Relaxed structures: NaSrRhF6

The amount of La in NaSrRhF6 was varied, by putting it in place of one Sr atom in cells of 54 and 36 atoms. In each cell the atoms and the lattice relaxed.

NaSrRhF6 (P312), relaxed in r2SCAN+rVV10:
{"group": "P312", "cell": {"a": 5.483, "c": 5.128}, "sites": [["F", "6l", 0.3679, 0.0386, 0.7788], ["Na", "1a", 0, 0, 0], ["Rh", "1e", "2/3", "1/3", 0], ["Sr", "1d", "1/3", "2/3", 0.5]]}

La substituting for Sr in NaSrRhF6 (P312), 16.7% La, spin-polarized, relaxed in r2SCAN:
{"group": "R32", "cell": {"a": 9.539, "c": 31.063}, "sites": [["F", "18f", 0.092, 0.5304, 0.288], ["F", "18f", 0.0965, 0.5308, 0.4532], ["F", "18f", 0.0977, 0.5301, 0.9537], ["F", "18f", 0.0979, 0.2342, 0.4531], ["F", "18f", 0.0999, 0.2318, 0.1191], ["F", "18f", 0.1023, 0.2292, 0.9552], ["La", "3a", 0, 0, 0], ["Na", "18f", 0.0001, 0.6637, 0.0839], ["Rh", "18f", 0.0001, 0.3311, 0.0828], ["Sr", "3b", 0, 0, 0.5], ["Sr", "6c", 0, 0, 0.1673], ["Sr", "6c", 0, 0, 0.3337]]}

La substituting for Sr in NaSrRhF6 (P312), 16.7% La, spin-polarized, relaxed in PBEsol:
{"group": "R32", "cell": {"a": 9.54, "c": 30.868}, "sites": [["F", "18f", 0.0935, 0.5301, 0.288], ["F", "18f", 0.0968, 0.234, 0.4534], ["F", "18f", 0.0972, 0.5299, 0.4533], ["F", "18f", 0.0977, 0.2352, 0.2872], ["F", "18f", 0.0987, 0.2316, 0.1194], ["F", "18f", 0.0992, 0.2276, 0.9554], ["La", "3a", 0, 0, 0], ["Na", "18f", 0, 0.6637, 0.9161], ["Rh", "18f", 0.0003, 0.3313, 0.0828], ["Sr", "3b", 0, 0, 0.5], ["Sr", "6c", 0, 0, 0.1673], ["Sr", "6c", 0, 0, 0.3337]]}

La substituting for Sr in NaSrRhF6 (P312), 16.7% La, spin-polarized, relaxed in r2SCAN+rVV10:
{"group": "R32", "cell": {"a": 9.493, "c": 30.878}, "sites": [["F", "18f", 0.0908, 0.5305, 0.2884], ["F", "18f", 0.0961, 0.5311, 0.4534], ["F", "18f", 0.0975, 0.5306, 0.9539], ["F", "18f", 0.0983, 0.2341, 0.4533], ["F", "18f", 0.1006, 0.2317, 0.1191], ["F", "18f", 0.1029, 0.5404, 0.622], ["La", "3a", 0, 0, 0], ["Na", "18f", 0.0001, 0.6634, 0.0839], ["Rh", "18f", 0.0001, 0.3309, 0.9173], ["Sr", "3b", 0, 0, 0.5], ["Sr", "6c", 0, 0, 0.1673], ["Sr", "6c", 0, 0, 0.3338]]}

La substituting for Sr in NaSrRhF6 (P312), 16.7% La, spin-polarized, relaxed in HSE06:
{"group": "R32", "cell": {"a": 9.596, "c": 31.027}, "sites": [["F", "18f", 0.0936, 0.5295, 0.2874], ["F", "18f", 0.0967, 0.5296, 0.4528], ["F", "18f", 0.0969, 0.2346, 0.4531], ["F", "18f", 0.0974, 0.2356, 0.2867], ["F", "18f", 0.0981, 0.232, 0.119], ["F", "18f", 0.0987, 0.2275, 0.9551], ["La", "3a", 0, 0, 0], ["Na", "18f", 0.0003, 0.6639, 0.084], ["Rh", "18f", 0.0002, 0.3315, 0.0829], ["Sr", "3b", 0, 0, 0.5], ["Sr", "6c", 0, 0, 0.1673], ["Sr", "6c", 0, 0, 0.3336]]}

La substituting for Sr in NaSrRhF6 (P312), 25% La, spin-polarized, relaxed in r2SCAN:
{"group": "C2", "cell": {"a": 11.763, "b": 9.529, "c": 11.013, "beta": 118.01}, "sites": [["F", "4c", 0.1319, 0.4302, 0.2447], ["F", "4c", 0.1322, 0.5839, 0.4749], ["F", "4c", 0.1335, 0.2424, 0.4869], ["F", "4c", 0.1356, 0.091, 0.7172], ["F", "4c", 0.139, 0.7347, 0.2471], ["F", "4c", 0.1397, 0.729, 0.7458], ["F", "4c", 0.1402, 0.9326, 0.9987], ["F", "4c", 0.1403, 0.5788, 0.9673], ["F", "4c", 0.1404, 0.432, 0.7422], ["F", "4c", 0.1406, 0.0856, 0.218], ["F", "4c", 0.1415, 0.9352, 0.4957], ["F", "4c", 0.1426, 0.2264, 0.9942], ["La", "2b", 0, 0.4153, 0.5], ["Na", "4c", 0.2449, 0.7456, 0.1239], ["Na", "4c", 0.2499, 0.2533, 0.3734], ["Rh", "4c", 0.2484, 0.5851, 0.3763], ["Rh", "4c", 0.2498, 0.5813, 0.8746], ["Sr", "2a", 0, 0.4107, 0], ["Sr", "4c", 0.0018, 0.92, 0.7495]]}

La substituting for Sr in NaSrRhF6 (P312), 25% La, spin-polarized, relaxed in PBEsol:
{"group": "C2", "cell": {"a": 11.71, "b": 9.53, "c": 11.013, "beta": 118.18}, "sites": [["F", "4c", 0.1319, 0.0823, 0.9729], ["F", "4c", 0.1319, 0.9317, 0.7439], ["F", "4c", 0.1329, 0.743, 0.9901], ["F", "4c", 0.1353, 0.5885, 0.217], ["F", "4c", 0.1384, 0.2338, 0.7472], ["F", "4c", 0.1393, 0.229, 0.2457], ["F", "4c", 0.1394, 0.9336, 0.2409], ["F", "4c", 0.1396, 0.0784, 0.4659], ["F", "4c", 0.1399, 0.4336, 0.4984], ["F", "4c", 0.1402, 0.5845, 0.7177], ["F", "4c", 0.1406, 0.4367, 0.9948], ["F", "4c", 0.1417, 0.7263, 0.4953], ["La", "2a", 0, 0.917, 0], ["Na", "4c", 0.2456, 0.2453, 0.624], ["Na", "4c", 0.2493, 0.7535, 0.8742], ["Rh", "4c", 0.2487, 0.0851, 0.8761], ["Rh", "4c", 0.2497, 0.0814, 0.374], ["Sr", "2b", 0, 0.9115, 0.5], ["Sr", "4c", 0.0017, 0.4192, 0.2499]]}

La substituting for Sr in NaSrRhF6 (P312), 25% La, spin-polarized, relaxed in r2SCAN+rVV10:
{"group": "C2", "cell": {"a": 11.692, "b": 9.484, "c": 10.961, "beta": 118.04}, "sites": [["F", "4c", 0.1317, 0.4298, 0.2446], ["F", "4c", 0.1319, 0.584, 0.4755], ["F", "4c", 0.1331, 0.2412, 0.4841], ["F", "4c", 0.1343, 0.0935, 0.716], ["F", "4c", 0.1386, 0.7289, 0.7455], ["F", "4c", 0.1387, 0.7356, 0.2475], ["F", "4c", 0.1393, 0.9321, 0.9981], ["F", "4c", 0.1395, 0.5789, 0.9678], ["F", "4c", 0.1399, 0.0864, 0.2174], ["F", "4c", 0.1401, 0.4311, 0.7426], ["F", "4c", 0.1407, 0.9341, 0.4961], ["F", "4c", 0.1423, 0.2265, 0.9927], ["La", "2b", 0, 0.4137, 0.5], ["Na", "4c", 0.2437, 0.7458, 0.1236], ["Na", "4c", 0.2492, 0.753, 0.627], ["Rh", "4c", 0.2484, 0.5852, 0.3768], ["Rh", "4c", 0.2496, 0.5812, 0.875], ["Sr", "2a", 0, 0.4096, 0], ["Sr", "4c", 0.0019, 0.921, 0.7491]]}
